Hg4STe3 (Cm)

Hg4STe3 was modelled from Cd4SSe3 (Cm; itself made from CdSe by substitution) by replacing Cd by Hg, then replacing Se by Te.

Method
Structure relaxed by r2SCAN in our DFT code. Relaxed separately: PBEsol (our DFT code) and the machine-learned potential PET-OMat-S+D3(BJ).

Computing times, on virtual CPUs of a shared AMD EPYC server
Method | k-points | One run
r2SCAN (our DFT code) | 6×6×6 | 3.3 min on 1 CPU
PBEsol (our DFT code) | 6×6×6 | 2.1 min on 1 CPU
r2SCAN0 (VASP) | 3×3×3 | not given
HSE06 (VASP) | 3×3×3 | not given
PET-OMat-S+D3(BJ) | n/a | under 1 s on 1 CPU
One run is the wall time to compute the 8-atom cell from scratch, at fixed geometry with those k-points, plus any analysis of its bands, orbitals and charges, which differs between methods.

The formation energy's elemental references include the S8 molecule.

Structure
The crystal is monoclinic (Cm). Its primitive cell in POSCAR format:
Hg4STe3
1.0
0 4.5461 0
-3.6735 0 6.9032
4.7362 -2.273 6.9327
S Te Hg
1 3 4
Direct
0.6895 0.9775 0.379
0.941 0.3848 0.8819
0.1869 0.4842 0.3739
0.4318 0.9018 0.8637
0.7491 0.6043 0.4983
0.5152 0.1472 0.0304
0.2404 0.0802 0.4807
0.9978 0.6684 0.9956

Stability
At 0 K, r2SCAN finds no imaginary vibration at the zone centre, though PET-OMat-S+D3(BJ) finds a vibration that is very soft or unstable.

Properties
Property | Method and value
Formation energy (eV/atom) | r2SCAN gives −0.174, PBEsol gives −0.128, PET-OMat-S+D3(BJ) gives −0.093
Volume per atom (Å³) | r2SCAN gives 33.05, PBEsol gives 32.11, PET-OMat-S+D3(BJ) gives 32.75
Bulk modulus (GPa) | PBEsol gives 44
Shear modulus (GPa) | PBEsol gives 13
Debye temperature from elasticity (K) | PBEsol gives 136

It has no band gap in r2SCAN.